Relaxed structures: La3RuSn

Hydrostatic pressure was applied to La3RuSn. The atoms and the lattice relaxed at each pressure.

La3RuSn (Pm-3m), unstable to distortion according to a learned potential, relaxed in PBEsol (VASP):
{"group": "Pm-3m", "cell": {"a": 5.364}, "sites": [["La", "3c", 0, 0.5, 0.5], ["Ru", "1b", 0.5, 0.5, 0.5], ["Sn", "1a", 0, 0, 0]]}

La3RuSn (Pm-3m), unstable to distortion according to a learned potential, relaxed in optPBE-vdW (VASP):
{"group": "Pm-3m", "cell": {"a": 5.472}, "sites": [["La", "3c", 0, 0.5, 0.5], ["Ru", "1b", 0.5, 0.5, 0.5], ["Sn", "1a", 0, 0, 0]]}

La3RuSn (Pm-3m), unstable to distortion according to a learned potential, relaxed in SCAN (VASP):
{"group": "Pm-3m", "cell": {"a": 5.41}, "sites": [["La", "3c", 0, 0.5, 0.5], ["Ru", "1b", 0.5, 0.5, 0.5], ["Sn", "1a", 0, 0, 0]]}

La3RuSn (Pm-3m), unstable to distortion according to a learned potential, relaxed in HSE06 (VASP):
{"group": "Pm-3m", "cell": {"a": 5.429}, "sites": [["La", "3c", 0, 0.5, 0.5], ["Ru", "1b", 0.5, 0.5, 0.5], ["Sn", "1a", 0, 0, 0]]}

La3RuSn (Pm-3m), unstable to distortion according to a learned potential, relaxed in HSE12s (VASP):
{"group": "Pm-3m", "cell": {"a": 5.427}, "sites": [["La", "3c", 0, 0.5, 0.5], ["Ru", "1b", 0.5, 0.5, 0.5], ["Sn", "1a", 0, 0, 0]]}

La3RuSn (Pm-3m), unstable to distortion according to a learned potential, relaxed in vdW-DF-cx (SIESTA):
{"group": "Pm-3m", "cell": {"a": 5.402}, "sites": [["La", "3c", 0, 0.5, 0.5], ["Ru", "1b", 0.5, 0.5, 0.5], ["Sn", "1a", 0, 0, 0]]}

La3RuSn (Pm-3m), at 1 GPa, relaxed in r2SCAN (VASP):
{"group": "Pm-3m", "cell": {"a": 5.401}, "sites": [["La", "3c", 0, 0.5, 0.5], ["Ru", "1b", 0.5, 0.5, 0.5], ["Sn", "1a", 0, 0, 0]]}

La3RuSn (Pm-3m), at 1 GPa, relaxed in PBEsol (VASP):
{"group": "Pm-3m", "cell": {"a": 5.335}, "sites": [["La", "3c", 0, 0.5, 0.5], ["Ru", "1b", 0.5, 0.5, 0.5], ["Sn", "1a", 0, 0, 0]]}

La3RuSn (Pm-3m), at 1 GPa, relaxed in optPBE-vdW (VASP):
{"group": "Pm-3m", "cell": {"a": 5.439}, "sites": [["La", "3c", 0, 0.5, 0.5], ["Ru", "1b", 0.5, 0.5, 0.5], ["Sn", "1a", 0, 0, 0]]}

La3RuSn (Pm-3m), at 1 GPa, relaxed in SCAN (VASP):
{"group": "Pm-3m", "cell": {"a": 5.379}, "sites": [["La", "3c", 0, 0.5, 0.5], ["Ru", "1b", 0.5, 0.5, 0.5], ["Sn", "1a", 0, 0, 0]]}

La3RuSn (Pm-3m), at 1 GPa, relaxed in HSE06 (VASP):
{"group": "Pm-3m", "cell": {"a": 5.398}, "sites": [["La", "3c", 0, 0.5, 0.5], ["Ru", "1b", 0.5, 0.5, 0.5], ["Sn", "1a", 0, 0, 0]]}

La3RuSn (Pm-3m), at 1 GPa, relaxed in HSE12s (VASP):
{"group": "Pm-3m", "cell": {"a": 5.396}, "sites": [["La", "3c", 0, 0.5, 0.5], ["Ru", "1b", 0.5, 0.5, 0.5], ["Sn", "1a", 0, 0, 0]]}

La3RuSn (Pm-3m), at 1 GPa, relaxed in vdW-DF-cx (SIESTA):
{"group": "Pm-3m", "cell": {"a": 5.369}, "sites": [["La", "3c", 0, 0.5, 0.5], ["Ru", "1b", 0.5, 0.5, 0.5], ["Sn", "1a", 0, 0, 0]]}

La3RuSn (Pm-3m), at 2 GPa, relaxed in r2SCAN (VASP):
{"group": "Pm-3m", "cell": {"a": 5.372}, "sites": [["La", "3c", 0, 0.5, 0.5], ["Ru", "1b", 0.5, 0.5, 0.5], ["Sn", "1a", 0, 0, 0]]}

La3RuSn (Pm-3m), at 2 GPa, relaxed in PBEsol (VASP):
{"group": "Pm-3m", "cell": {"a": 5.308}, "sites": [["La", "3c", 0, 0.5, 0.5], ["Ru", "1b", 0.5, 0.5, 0.5], ["Sn", "1a", 0, 0, 0]]}

La3RuSn (Pm-3m), at 2 GPa, relaxed in optPBE-vdW (VASP):
{"group": "Pm-3m", "cell": {"a": 5.408}, "sites": [["La", "3c", 0, 0.5, 0.5], ["Ru", "1b", 0.5, 0.5, 0.5], ["Sn", "1a", 0, 0, 0]]}

La3RuSn (Pm-3m), at 2 GPa, relaxed in SCAN (VASP):
{"group": "Pm-3m", "cell": {"a": 5.351}, "sites": [["La", "3c", 0, 0.5, 0.5], ["Ru", "1b", 0.5, 0.5, 0.5], ["Sn", "1a", 0, 0, 0]]}

La3RuSn (Pm-3m), at 2 GPa, relaxed in HSE06 (VASP):
{"group": "Pm-3m", "cell": {"a": 5.369}, "sites": [["La", "3c", 0, 0.5, 0.5], ["Ru", "1b", 0.5, 0.5, 0.5], ["Sn", "1a", 0, 0, 0]]}

La3RuSn (Pm-3m), at 2 GPa, relaxed in HSE12s (VASP):
{"group": "Pm-3m", "cell": {"a": 5.368}, "sites": [["La", "3c", 0, 0.5, 0.5], ["Ru", "1b", 0.5, 0.5, 0.5], ["Sn", "1a", 0, 0, 0]]}

La3RuSn (Pm-3m), at 2 GPa, relaxed in vdW-DF-cx (SIESTA):
{"group": "Pm-3m", "cell": {"a": 5.34}, "sites": [["La", "3c", 0, 0.5, 0.5], ["Ru", "1b", 0.5, 0.5, 0.5], ["Sn", "1a", 0, 0, 0]]}

La3RuSn (Pm-3m), at 4 GPa, relaxed in r2SCAN (VASP):
{"group": "Pm-3m", "cell": {"a": 5.321}, "sites": [["La", "3c", 0, 0.5, 0.5], ["Ru", "1b", 0.5, 0.5, 0.5], ["Sn", "1a", 0, 0, 0]]}

La3RuSn (Pm-3m), at 4 GPa, relaxed in PBEsol (VASP):
{"group": "Pm-3m", "cell": {"a": 5.259}, "sites": [["La", "3c", 0, 0.5, 0.5], ["Ru", "1b", 0.5, 0.5, 0.5], ["Sn", "1a", 0, 0, 0]]}

La3RuSn (Pm-3m), at 4 GPa, relaxed in optPBE-vdW (VASP):
{"group": "Pm-3m", "cell": {"a": 5.353}, "sites": [["La", "3c", 0, 0.5, 0.5], ["Ru", "1b", 0.5, 0.5, 0.5], ["Sn", "1a", 0, 0, 0]]}

La3RuSn (Pm-3m), at 4 GPa, relaxed in SCAN (VASP):
{"group": "Pm-3m", "cell": {"a": 5.301}, "sites": [["La", "3c", 0, 0.5, 0.5], ["Ru", "1b", 0.5, 0.5, 0.5], ["Sn", "1a", 0, 0, 0]]}

La3RuSn (Pm-3m), at 4 GPa, relaxed in HSE06 (VASP):
{"group": "Pm-3m", "cell": {"a": 5.317}, "sites": [["La", "3c", 0, 0.5, 0.5], ["Ru", "1b", 0.5, 0.5, 0.5], ["Sn", "1a", 0, 0, 0]]}

La3RuSn (Pm-3m), at 4 GPa, relaxed in HSE12s (VASP):
{"group": "Pm-3m", "cell": {"a": 5.316}, "sites": [["La", "3c", 0, 0.5, 0.5], ["Ru", "1b", 0.5, 0.5, 0.5], ["Sn", "1a", 0, 0, 0]]}

La3RuSn (Pm-3m), at 4 GPa, relaxed in vdW-DF-cx (SIESTA):
{"group": "Pm-3m", "cell": {"a": 5.294}, "sites": [["La", "3c", 0, 0.5, 0.5], ["Ru", "1b", 0.5, 0.5, 0.5], ["Sn", "1a", 0, 0, 0]]}
